Relaxed structures: ScVO4

In ScVO4, a fraction x of the Sc atoms was replaced by Lu. Every composition used one cell of 12 atoms with 2 of these sites, and the atoms and the lattice relaxed.

ScVO4 (I41/amd), relaxed in HISS (our DFT code):
{"group": "I4_1/amd", "origin": 2, "cell": {"a": 6.745, "c": 6.083}, "sites": [["O", "16h", 0, 0.0586, 0.6982], ["Sc", "4b", 0, 0.25, 0.375], ["V", "4a", 0, 0.25, 0.875]]}

ScVO4 (I41/amd), relaxed in WC (SIESTA):
{"group": "I4_1/amd", "origin": 2, "cell": {"a": 6.765, "c": 6.099}, "sites": [["O", "16h", 0, 0.0561, 0.6955], ["Sc", "4b", 0, 0.25, 0.375], ["V", "4a", 0, 0.25, 0.875]]}

LuScV2O8 (I-4m2), relaxed in PBEsol (our DFT code):
{"group": "I-4m2", "cell": {"a": 6.898, "c": 6.115}, "sites": [["Lu", "2c", 0, 0.5, 0.25], ["O", "8i", 0, 0.1867, 0.3185], ["O", "8i", 0, 0.3068, 0.9248], ["Sc", "2a", 0, 0, 0], ["V", "2b", 0, 0, 0.5], ["V", "2d", 0, 0.5, 0.75]]}

LuScV2O8 (I-4m2), relaxed in r2SCAN (our DFT code):
{"group": "I-4m2", "cell": {"a": 6.908, "c": 6.156}, "sites": [["Lu", "2c", 0, 0.5, 0.25], ["O", "8i", 0, 0.1863, 0.3197], ["O", "8i", 0, 0.3075, 0.9241], ["Sc", "2a", 0, 0, 0], ["V", "2b", 0, 0, 0.5], ["V", "2d", 0, 0.5, 0.75]]}

LuScV2O8 (I-4m2), relaxed in AM05 (VASP):
{"group": "I-4m2", "cell": {"a": 6.933, "c": 6.138}, "sites": [["Lu", "2c", 0, 0.5, 0.25], ["O", "8i", 0, 0.1867, 0.3182], ["O", "8i", 0, 0.3069, 0.9251], ["Sc", "2a", 0, 0, 0], ["V", "2b", 0, 0, 0.5], ["V", "2d", 0, 0.5, 0.75]]}

LuScV2O8 (I-4m2), relaxed in HISS (our DFT code):
{"group": "I-4m2", "cell": {"a": 6.884, "c": 6.129}, "sites": [["Lu", "2c", 0, 0.5, 0.25], ["O", "8i", 0, 0.1844, 0.3208], ["O", "8i", 0, 0.3091, 0.9224], ["Sc", "2a", 0, 0, 0], ["V", "2b", 0, 0, 0.5], ["V", "2d", 0, 0.5, 0.75]]}

LuScV2O8 (I-4m2), relaxed in WC (SIESTA):
{"group": "I-4m2", "cell": {"a": 6.899, "c": 6.138}, "sites": [["Lu", "2c", 0, 0.5, 0.25], ["O", "8i", 0, 0.1868, 0.3178], ["O", "8i", 0, 0.3064, 0.9252], ["Sc", "2a", 0, 0, 0], ["V", "2b", 0, 0, 0.5], ["V", "2d", 0, 0.5, 0.75]]}

LuVO4 (I41/amd), relaxed in AM05 (VASP):
{"group": "I4_1/amd", "origin": 2, "cell": {"a": 7.043, "c": 6.199}, "sites": [["Lu", "4b", 0, 0.25, 0.375], ["O", "16h", 0, 0.0627, 0.6984], ["V", "4a", 0, 0.25, 0.875]]}
